Relaxed structures: In2GaAs3

Films of In2GaAs3 with (11-20) faces were cut to different thicknesses. Each has the bulk's composition, and bare surfaces. Indices refer to the conventional cell of the ordered crystal (P3m1). On the cubic axes of the simpler crystal in which Ga and In aren't told apart, (11-20) is of the type {110}. The in-plane lattice was held at the bulk's, and all atoms relaxed.

The (11-20) surface of In2GaAs3 (P3m1), 4.2 Å film, relaxed in PBEsol (GPAW):
12
Lattice="10.3264 0 0 0 7.2873 0 0 0 15.1039" pbc="T T F"
As 6.73 1.43 6.153
As 3.21 6.195 6.17
As 10.32 3.855 6.369
In 4.367 1.009 7.212
Ga 1.032 5.906 7.246
In 7.902 3.467 7.305
In 7.902 7.11 7.799
Ga 1.032 2.263 7.858
In 4.367 4.653 7.892
As 10.32 0.212 8.735
As 3.21 2.551 8.934
As 6.73 5.073 8.951

The (11-20) surface of In2GaAs3 (P3m1), 6.3 Å film, relaxed in PBEsol (GPAW):
18
Lattice="10.3264 0 0 0 7.2873 0 0 0 17.2078" pbc="T T F"
As 6.921 1.159 6.18
As 3.304 6.013 6.195
As 0.153 3.675 6.383
In 4.388 1.02 6.822
In 7.911 3.469 6.864
Ga 1.004 5.902 6.994
In 7.632 0.245 8.604
As 10.312 0.213 8.604
As 3.234 2.572 8.604
Ga 0.735 2.657 8.604
As 6.71 5.047 8.604
In 4.044 5.089 8.604
Ga 1.004 5.902 10.214
In 7.911 3.469 10.343
In 4.388 1.02 10.386
As 0.153 3.675 10.825
As 6.921 1.159 11.028
As 3.304 6.013 11.013

The (11-20) surface of In2GaAs3 (P3m1), 8.4 Å film, relaxed in PBEsol (GPAW):
24
Lattice="10.3264 0 0 0 7.2873 0 0 0 19.3117" pbc="T T F"
As 6.895 1.182 6.117
As 3.289 6.031 6.144
As 0.168 3.669 6.42
In 4.409 0.971 6.932
In 7.955 3.399 6.996
Ga 1.05 5.866 7.111
In 7.698 0.136 8.411
In 4.15 4.978 8.413
Ga 0.793 2.558 8.546
As 0.017 0.149 8.689
As 3.268 2.52 8.682
As 6.777 4.977 8.682
As 6.777 1.333 10.629
As 0.017 3.793 10.623
As 3.268 6.164 10.629
Ga 0.793 6.202 10.766
In 4.15 1.334 10.899
In 7.698 3.78 10.901
Ga 1.05 2.222 12.201
In 7.955 7.043 12.316
In 4.409 4.615 12.379
As 0.168 0.026 12.892
As 3.289 2.387 13.167
As 6.895 4.825 13.195
